Relaxed structures: Ti3Cr3S

Films of Ti3Cr3S with (010) faces were cut to different thicknesses. Each has the bulk's composition, and bare surfaces. Indices refer to the conventional cell of the ordered crystal (Cm). The in-plane lattice was held at the bulk's, and all atoms relaxed.

The (010) surface of Ti3Cr3S (Cm), 3.8 Å film, relaxed in LDA (GPAW) (doubtful):
7
Lattice="4.9912 0.0017 0 -0.2441 4.8352 0 0 0 15.9523" pbc="T T F"
Ti 3.309 1.383 6.661
Cr 1.626 3.406 6.869
Ti 1.111 0.647 7.976
S 4.847 2.612 7.976
Cr 3.283 4.092 7.976
Cr 1.626 3.406 9.083
Ti 3.309 1.383 9.292

The (010) surface of Ti3Cr3S (Cm), 7.6 Å film, relaxed in LDA (GPAW) (doubtful):
14
Lattice="4.9912 0.0017 0 -0.2441 4.8352 0 0 0 19.7672" pbc="T T F"
Ti 3.479 0.927 6.571
S 4.801 2.905 7.273
Cr 2.046 3.056 7.256
Ti 0.982 0.709 7.994
Cr 3.328 4.361 8.31
Ti 3.462 1.868 9.089
Cr 1.013 3.106 9.347
Cr 1.135 0.688 10.42
Ti 3.34 4.285 10.678
Cr 3.45 1.943 11.457
Ti 0.86 3.126 11.773
S 4.923 0.488 12.494
Cr 2.168 0.638 12.511
Ti 3.357 3.344 13.197

The (010) surface of Ti3Cr3S (Cm), 11.4 Å film, relaxed in LDA (GPAW) (doubtful):
21
Lattice="4.9912 0.0017 0 -0.2441 4.8352 0 0 0 23.5821" pbc="T T F"
Ti 3.847 0.762 6.704
S 0.156 2.694 7.245
Cr 2.499 2.826 7.385
Ti 1.408 0.506 8.001
Cr 3.871 4.209 8.478
Ti 3.746 1.8 9.312
Cr 1.249 2.899 9.256
Cr 0.938 0.865 10.36
Ti 2.709 4.346 10.524
S 4.234 1.075 11.791
Cr 2.281 2.12 11.791
Ti 0.111 3.361 11.791
Ti 2.709 4.346 13.058
Cr 0.938 0.865 13.223
Ti 3.746 1.8 14.27
Cr 1.249 2.899 14.326
Cr 3.871 4.209 15.104
Ti 1.408 0.506 15.582
Cr 2.499 2.826 16.197
S 0.156 2.694 16.337
Ti 3.847 0.762 16.878
